ZrTa5Pt2 (P-4m2)

ZrTa5Pt2 was modelled from TiTa5Pt2 (P-4m2) by replacing Ti by Zr.

Method
Structure relaxed by r2SCAN in our DFT code. Relaxed separately: PBEsol (our DFT code).

Computing times, on virtual CPUs of a shared AMD EPYC server
Method | k-points | One run
r2SCAN (our DFT code) | 7×7×7 | 66 s on 1 CPU
PBEsol (our DFT code) | 7×7×7 | 47 s on 1 CPU
LAK (VASP) | 7×7×7 | not given
HSE06 (our DFT code) | 6×6×6 | 1.7 min on 6 CPUs
One run is the wall time to compute the 8-atom cell from scratch, at fixed geometry with those k-points, plus any analysis of its bands, orbitals and charges, which differs between methods.

The resistivity is only the part that phonons cause in a perfect, ordered crystal, by the Boltzmann equation with harmonic phonons and no thermal expansion. In tests, half of 74 compounds measured 1.1 to 2 times r2SCAN's value, or 1.2 to 2.1 times PBEsol's, in part from their defects. A quarter measured more, carbides often several times as much, and a few about a third less than was computed. Spin-orbit coupling is left out, and can matter with Pt or Ta: in tests with Ta, W, Re, Ir and Pt, leaving it out put the resistivity 4 to 36% low. With a mean free path under about 3 nm a real metal's resistivity begins to saturate. That is left out, and may be why PBEsol puts titanium's and vanadium's about 25% high. Vanadium's is 60% high in r2SCAN, which makes its coupling too strong. The mean over directions is the inverse of the mean conductivity, and is near a polycrystal's value.

Structure
The crystal is tetragonal, P-4m2 (No. 115), with a = 5.209 Å, c = 5.192 Å. Its sites are Zr 1a (0, 0, 0); Ta 1d (0, 0, 1/2), 4k (1/2, 0.251, 0.256); Pt 2g (0, 1/2, 0.244).

Properties
Property | Method and value
Formation energy (eV/atom) | r2SCAN gives −0.476, PBEsol gives −0.451
Volume per atom (Å³) | r2SCAN gives 17.61, PBEsol gives 17.29
Resistivity from phonons at 300 K (mean over directions), in μΩ cm | r2SCAN gives 112, PBEsol gives 107
Bulk modulus (GPa) | PBEsol gives 227

It has no band gap in r2SCAN, and the states at the Fermi level are mainly Ta d. It has none in HSE06 either.

Stability
At 0 K, r2SCAN finds no imaginary vibration in a supercell of 64 atoms.